Relaxed structures: ZrTa5Mo6

One point defect at a time was put into ZrTa5Mo6: Zr-on-Mo antisite (14-fold site); Ta-on-Mo antisite (14-fold site); Zr-on-Ta antisite (site 1 of 3). The perfect cell has 24 atoms. Its lattice was held, and the atoms relaxed.

A neutral Zr-on-Mo antisite (14-fold site) in ZrTa5Mo6 (C2/m), 24-atom cell, relaxed in r2SCAN (doubtful: the result may have an error that comes from the set-up or the analysis):
24
Lattice="2.2849 3.2373 -6.8546 -2.2849 -3.2373 -6.8546 -4.5697 6.4745 0" pbc="T T T"
Mo -0.001 1.633 -11.402
Ta -2.294 3.245 -11.417
Mo -4.589 4.834 -11.418
Ta -4.563 3.229 -9.162
Ta -0.007 3.285 -9.227
Mo -2.284 4.868 -9.185
Ta -4.562 6.43 -9.205
Mo -2.266 1.603 -9.142
Ta -2.36 -0.041 -6.855
Mo -4.572 1.588 -6.855
Zr 0 1.596 -6.855
Zr -6.796 3.269 -6.855
Zr -2.34 3.269 -6.855
Mo -4.562 4.94 -6.855
Mo -0.004 4.86 -6.855
Ta -2.212 6.433 -6.855
Mo -2.266 1.603 -4.567
Ta -4.563 3.229 -4.547
Ta -0.007 3.285 -4.482
Mo -2.284 4.868 -4.525
Ta -4.562 6.43 -4.504
Mo -0.001 1.633 -2.308
Ta -2.294 3.245 -2.292
Mo -4.589 4.834 -2.291

A neutral Zr-on-Mo antisite (14-fold site) in ZrTa5Mo6 (C2/m), 24-atom cell, relaxed in PBEsol (doubtful: it relaxed to a cell whose proportions differ from the given one's by over 8%):
24
Lattice="2.2689 3.2141 -6.8071 -2.2689 -3.2141 -6.8071 -4.5377 6.4283 0" pbc="T T T"
Mo -0.001 1.62 -11.325
Ta -2.276 3.222 -11.339
Mo -4.553 4.803 -11.336
Ta -0.006 3.259 -9.154
Mo -2.254 1.593 -9.082
Ta -4.532 3.206 -9.096
Mo -2.268 4.833 -9.114
Ta -4.531 6.386 -9.133
Ta -2.335 -0.037 -6.807
Mo -4.54 1.581 -6.807
Zr 0.002 1.588 -6.807
Zr -6.755 3.244 -6.807
Zr -2.319 3.242 -6.807
Mo -0.004 4.835 -6.807
Mo -4.531 4.882 -6.807
Ta -2.204 6.391 -6.807
Mo -2.254 1.593 -4.532
Ta -4.532 3.206 -4.518
Ta -0.006 3.259 -4.46
Mo -2.268 4.833 -4.5
Ta -4.531 6.386 -4.482
Mo -0.001 1.62 -2.289
Ta -2.276 3.222 -2.276
Mo -4.553 4.803 -2.279

A neutral Ta-on-Mo antisite (14-fold site) in ZrTa5Mo6 (C2/m), 24-atom cell, relaxed in r2SCAN (doubtful: the result may have an error that comes from the set-up or the analysis):
24
Lattice="2.2849 3.2373 -6.8546 -2.2849 -3.2373 -6.8546 -4.5697 6.4745 0" pbc="T T T"
Mo -0.001 1.634 -11.399
Ta -2.289 3.242 -11.419
Mo -4.592 4.839 -11.42
Ta -4.565 3.231 -9.163
Ta -0.006 3.263 -9.189
Mo -2.284 4.87 -9.18
Ta -4.565 6.448 -9.179
Mo -2.263 1.602 -9.141
Ta -2.33 -0.02 -6.855
Mo -4.57 1.59 -6.855
Ta 0.002 1.577 -6.855
Zr -6.814 3.26 -6.855
Zr -2.326 3.26 -6.855
Mo -4.568 4.935 -6.855
Mo -0.003 4.86 -6.855
Ta -2.238 6.453 -6.855
Mo -2.263 1.602 -4.568
Ta -4.565 3.231 -4.547
Ta -0.006 3.263 -4.52
Mo -2.284 4.87 -4.529
Ta -4.565 6.448 -4.53
Mo -0.001 1.634 -2.31
Ta -2.289 3.242 -2.29
Mo -4.592 4.839 -2.289

A neutral Ta-on-Mo antisite (14-fold site) in ZrTa5Mo6 (C2/m), 24-atom cell, relaxed in PBEsol (doubtful: it relaxed to a cell whose proportions differ from the given one's by over 8%):
24
Lattice="2.2689 3.2141 -6.8071 -2.2689 -3.2141 -6.8071 -4.5377 6.4283 0" pbc="T T T"
Mo -0.001 1.621 -11.323
Ta -2.272 3.219 -11.34
Mo -4.554 4.807 -11.337
Mo -2.253 1.591 -9.083
Ta -4.534 3.208 -9.098
Ta -0.005 3.237 -9.122
Mo -2.268 4.834 -9.11
Ta -4.534 6.404 -9.109
Ta -2.307 -0.018 -6.807
Mo -4.539 1.582 -6.807
Ta 0.001 1.574 -6.807
Zr -6.772 3.233 -6.807
Zr -2.305 3.233 -6.807
Mo -0.002 4.832 -6.807
Mo -4.536 4.879 -6.807
Ta -2.229 6.41 -6.807
Mo -2.253 1.591 -4.531
Ta -4.534 3.208 -4.516
Ta -0.005 3.237 -4.493
Mo -2.268 4.834 -4.505
Ta -4.534 6.404 -4.505
Mo -0.001 1.621 -2.291
Ta -2.272 3.219 -2.274
Mo -4.554 4.807 -2.278

A neutral Zr-on-Ta antisite (site 1 of 3) in ZrTa5Mo6 (C2/m), 24-atom cell, relaxed in r2SCAN:
{"group": "C2/m", "cell": {"a": 7.925, "b": 13.709, "c": 7.925, "beta": 109.57}, "sites": [["Mo", "4i", 0.1228, 0.5, 0.3702], ["Mo", "4i", 0.1298, 0, 0.8772], ["Mo", "8j", 0.124, 0.3313, 0.8767], ["Mo", "8j", 0.1247, 0.1708, 0.3744], ["Ta", "2b", 0, 0.5, 0], ["Ta", "4g", 0, 0.1682, 0], ["Ta", "4h", 0, 0.3319, 0.5], ["Ta", "8j", 0.249, 0.3325, 0.2491], ["Zr", "2c", 0, 0, 0.5], ["Zr", "4i", 0.2497, 0.5, 0.7504]]}

A neutral Zr-on-Ta antisite (site 1 of 3) in ZrTa5Mo6 (C2/m), 24-atom cell, relaxed in PBEsol (doubtful: it relaxed to a cell whose proportions differ from the given one's by over 8%):
{"group": "C2/m", "cell": {"a": 7.869, "b": 13.614, "c": 7.869, "beta": 109.56}, "sites": [["Mo", "4i", 0.1232, 0.5, 0.3709], ["Mo", "4i", 0.1292, 0, 0.8769], ["Mo", "8j", 0.1241, 0.3316, 0.8764], ["Mo", "8j", 0.1247, 0.1702, 0.3746], ["Ta", "2b", 0, 0.5, 0], ["Ta", "4g", 0, 0.1681, 0], ["Ta", "4h", 0, 0.332, 0.5], ["Ta", "8j", 0.249, 0.3326, 0.2491], ["Zr", "2c", 0, 0, 0.5], ["Zr", "4i", 0.2497, 0.5, 0.7505]]}
